Relaxed structures: NbMoSeTe3

In NbMoSeTe3, every Mo atom was replaced by Sn, W or Re. Each began in the structure of NbMoSeTe3, and the atoms and the lattice relaxed within its symmetry.

NbMoSeTe3 (P3m1), spin-polarized, relaxed in vdW-DF-C09 (SIESTA):
{"group": "P3m1", "cell": {"a": 3.541, "c": 13.442}, "sites": [["Mo", "1a", 0, 0, 0.7543], ["Nb", "1c", "2/3", "1/3", 0.2381], ["Se", "1a", 0, 0, 0.1178], ["Te", "1a", 0, 0, 0.3811], ["Te", "1c", "2/3", "1/3", 0.6187], ["Te", "1c", "2/3", "1/3", 0.8901]]}

NbSnSeTe3 (P3m1), unstable to distortion according to a learned potential, relaxed in rVV10 (our DFT code):
{"group": "P3m1", "cell": {"a": 3.697, "c": 14.694}, "sites": [["Nb", "1c", "2/3", "1/3", 0.2357], ["Se", "1a", 0, 0, 0.1286], ["Sn", "1a", 0, 0, 0.757], ["Te", "1a", 0, 0, 0.3654], ["Te", "1c", "2/3", "1/3", 0.6011], ["Te", "1c", "2/3", "1/3", 0.9122]]}

NbWSeTe3 (P3m1), relaxed in r2SCAN+rVV10 (our DFT code) (doubtful: two programs disagree under rVV10):
{"group": "P3m1", "cell": {"a": 3.557, "c": 13.838}, "sites": [["Nb", "1c", "2/3", "1/3", 0.2364], ["Se", "1a", 0, 0, 0.1218], ["Te", "1a", 0, 0, 0.374], ["Te", "1c", "2/3", "1/3", 0.6263], ["Te", "1c", "2/3", "1/3", 0.8855], ["W", "1a", 0, 0, 0.756]]}

NbWSeTe3 (P3m1), relaxed in rVV10 (our DFT code) (doubtful: two programs disagree under rVV10):
{"group": "P3m1", "cell": {"a": 3.608, "c": 13.875}, "sites": [["Nb", "1c", "2/3", "1/3", 0.2366], ["Se", "1a", 0, 0, 0.1203], ["Te", "1a", 0, 0, 0.3759], ["Te", "1c", "2/3", "1/3", 0.624], ["Te", "1c", "2/3", "1/3", 0.8874], ["W", "1a", 0, 0, 0.7558]]}

NbReSeTe3 (P3m1), spin-polarized, unstable to distortion according to a learned potential, relaxed in rVV10 (our DFT code):
{"group": "P3m1", "cell": {"a": 3.659, "c": 13.409}, "sites": [["Nb", "1c", "2/3", "1/3", 0.2368], ["Re", "1a", 0, 0, 0.7557], ["Se", "1a", 0, 0, 0.1174], ["Te", "1a", 0, 0, 0.3784], ["Te", "1c", "2/3", "1/3", 0.6264], ["Te", "1c", "2/3", "1/3", 0.8852]]}

NbReSeTe3 (P3m1), spin-polarized, unstable to distortion according to a learned potential, relaxed in vdW-DF-C09 (SIESTA):
{"group": "P3m1", "cell": {"a": 3.558, "c": 13.076}, "sites": [["Nb", "1c", "2/3", "1/3", 0.2372], ["Re", "1a", 0, 0, 0.7554], ["Se", "1a", 0, 0, 0.1136], ["Te", "1a", 0, 0, 0.3826], ["Te", "1c", "2/3", "1/3", 0.6197], ["Te", "1c", "2/3", "1/3", 0.8915]]}
